Relaxed structures: InGa6P3As4

Biaxial strain was applied to InGa6P3As4 in the (0001) plane. Positive strain is tensile. Indices refer to the conventional cell of the ordered crystal (R3m). The atoms and the rest of the lattice relaxed, so that the only stress is the imposed one.

InGa6P3As4 (R3m), relaxed in PBEsol (VASP):
{"group": "R3m", "cell": {"a": 3.979, "c": 68.287}, "sites": [["As", "3a", 0, 0, 0.2514], ["As", "3a", 0, 0, 0.3899], ["As", "3a", 0, 0, 0.5367], ["As", "3a", 0, 0, 0.8221], ["Ga", "3a", 0, 0, 0.1433], ["Ga", "3a", 0, 0, 0.2872], ["Ga", "3a", 0, 0, 0.5726], ["Ga", "3a", 0, 0, 0.7111], ["Ga", "3a", 0, 0, 0.8579], ["Ga", "3a", 0, 0, 0.9992], ["In", "3a", 0, 0, 0.4283], ["P", "3a", 0, 0, 0.109], ["P", "3a", 0, 0, 0.6766], ["P", "3a", 0, 0, 0.9646]]}

InGa6P3As4 (R3m), +1% biaxial strain in the (0001) plane, relaxed in r2SCAN (VASP):
{"group": "R3m", "cell": {"a": 4.027, "c": 68.128}, "sites": [["As", "3a", 0, 0, 0.2511], ["As", "3a", 0, 0, 0.3899], ["As", "3a", 0, 0, 0.5366], ["As", "3a", 0, 0, 0.8221], ["Ga", "3a", 0, 0, 0.1435], ["Ga", "3a", 0, 0, 0.2872], ["Ga", "3a", 0, 0, 0.5726], ["Ga", "3a", 0, 0, 0.7112], ["Ga", "3a", 0, 0, 0.8581], ["Ga", "3a", 0, 0, 0.9992], ["In", "3a", 0, 0, 0.4286], ["P", "3a", 0, 0, 0.109], ["P", "3a", 0, 0, 0.6765], ["P", "3a", 0, 0, 0.9645]]}

InGa6P3As4 (R3m), +1% biaxial strain in the (0001) plane, relaxed in PBEsol (VASP):
{"group": "R3m", "cell": {"a": 4.019, "c": 67.971}, "sites": [["As", "3a", 0, 0, 0.2512], ["As", "3a", 0, 0, 0.3899], ["As", "3a", 0, 0, 0.5366], ["As", "3a", 0, 0, 0.822], ["Ga", "3a", 0, 0, 0.1434], ["Ga", "3a", 0, 0, 0.2873], ["Ga", "3a", 0, 0, 0.5727], ["Ga", "3a", 0, 0, 0.7112], ["Ga", "3a", 0, 0, 0.858], ["Ga", "3a", 0, 0, 0.9993], ["In", "3a", 0, 0, 0.4285], ["P", "3a", 0, 0, 0.1089], ["P", "3a", 0, 0, 0.6765], ["P", "3a", 0, 0, 0.9645]]}

InGa6P3As4 (R3m), +2% biaxial strain in the (0001) plane, relaxed in r2SCAN (VASP):
{"group": "R3m", "cell": {"a": 4.067, "c": 67.85}, "sites": [["As", "3a", 0, 0, 0.2511], ["As", "3a", 0, 0, 0.3898], ["As", "3a", 0, 0, 0.5365], ["As", "3a", 0, 0, 0.8219], ["Ga", "3a", 0, 0, 0.1435], ["Ga", "3a", 0, 0, 0.2873], ["Ga", "3a", 0, 0, 0.5727], ["Ga", "3a", 0, 0, 0.7114], ["Ga", "3a", 0, 0, 0.8581], ["Ga", "3a", 0, 0, 0.9994], ["In", "3a", 0, 0, 0.4287], ["P", "3a", 0, 0, 0.1088], ["P", "3a", 0, 0, 0.6766], ["P", "3a", 0, 0, 0.9645]]}

InGa6P3As4 (R3m), +2% biaxial strain in the (0001) plane, relaxed in PBEsol (VASP):
{"group": "R3m", "cell": {"a": 4.059, "c": 67.659}, "sites": [["As", "3a", 0, 0, 0.1781], ["As", "3a", 0, 0, 0.4635], ["As", "3a", 0, 0, 0.6102], ["As", "3a", 0, 0, 0.7489], ["Ga", "3a", 0, 0, 0.0006], ["Ga", "3a", 0, 0, 0.1419], ["Ga", "3a", 0, 0, 0.2886], ["Ga", "3a", 0, 0, 0.4273], ["Ga", "3a", 0, 0, 0.7126], ["Ga", "3a", 0, 0, 0.8565], ["In", "3a", 0, 0, 0.5713], ["P", "3a", 0, 0, 0.0356], ["P", "3a", 0, 0, 0.3235], ["P", "3a", 0, 0, 0.8913]]}

InGa6P3As4 (R3m), +3% biaxial strain in the (0001) plane, relaxed in r2SCAN (VASP):
{"group": "R3m", "cell": {"a": 4.107, "c": 67.573}, "sites": [["As", "3a", 0, 0, 0.251], ["As", "3a", 0, 0, 0.3898], ["As", "3a", 0, 0, 0.5364], ["As", "3a", 0, 0, 0.8218], ["Ga", "3a", 0, 0, 0.1435], ["Ga", "3a", 0, 0, 0.2873], ["Ga", "3a", 0, 0, 0.5727], ["Ga", "3a", 0, 0, 0.7115], ["Ga", "3a", 0, 0, 0.8581], ["Ga", "3a", 0, 0, 0.9994], ["In", "3a", 0, 0, 0.4288], ["P", "3a", 0, 0, 0.1087], ["P", "3a", 0, 0, 0.6765], ["P", "3a", 0, 0, 0.9644]]}

InGa6P3As4 (R3m), +3% biaxial strain in the (0001) plane, relaxed in PBEsol (VASP):
{"group": "R3m", "cell": {"a": 4.098, "c": 67.366}, "sites": [["As", "3a", 0, 0, 0.251], ["As", "3a", 0, 0, 0.3898], ["As", "3a", 0, 0, 0.5364], ["As", "3a", 0, 0, 0.8217], ["Ga", "3a", 0, 0, 0.1435], ["Ga", "3a", 0, 0, 0.2875], ["Ga", "3a", 0, 0, 0.5728], ["Ga", "3a", 0, 0, 0.7115], ["Ga", "3a", 0, 0, 0.8582], ["Ga", "3a", 0, 0, 0.9995], ["In", "3a", 0, 0, 0.4288], ["P", "3a", 0, 0, 0.1086], ["P", "3a", 0, 0, 0.6765], ["P", "3a", 0, 0, 0.9644]]}

InGa6P3As4 (R3m), +3% biaxial strain in the (0001) plane, other dimensions held, relaxed in r2SCAN (VASP):
{"group": "R3m", "cell": {"a": 4.107, "c": 68.433}, "sites": [["As", "3a", 0, 0, 0.251], ["As", "3a", 0, 0, 0.3899], ["As", "3a", 0, 0, 0.5365], ["As", "3a", 0, 0, 0.8219], ["Ga", "3a", 0, 0, 0.1435], ["Ga", "3a", 0, 0, 0.2872], ["Ga", "3a", 0, 0, 0.5726], ["Ga", "3a", 0, 0, 0.7114], ["Ga", "3a", 0, 0, 0.858], ["Ga", "3a", 0, 0, 0.9993], ["In", "3a", 0, 0, 0.4288], ["P", "3a", 0, 0, 0.1088], ["P", "3a", 0, 0, 0.6766], ["P", "3a", 0, 0, 0.9645]]}

InGa6P3As4 (R3m), +3% biaxial strain in the (0001) plane, other dimensions held, relaxed in PBEsol (VASP):
{"group": "R3m", "cell": {"a": 4.098, "c": 68.287}, "sites": [["As", "3a", 0, 0, 0.2511], ["As", "3a", 0, 0, 0.3899], ["As", "3a", 0, 0, 0.5365], ["As", "3a", 0, 0, 0.8218], ["Ga", "3a", 0, 0, 0.1434], ["Ga", "3a", 0, 0, 0.2874], ["Ga", "3a", 0, 0, 0.5727], ["Ga", "3a", 0, 0, 0.7114], ["Ga", "3a", 0, 0, 0.858], ["Ga", "3a", 0, 0, 0.9994], ["In", "3a", 0, 0, 0.4287], ["P", "3a", 0, 0, 0.1087], ["P", "3a", 0, 0, 0.6766], ["P", "3a", 0, 0, 0.9645]]}
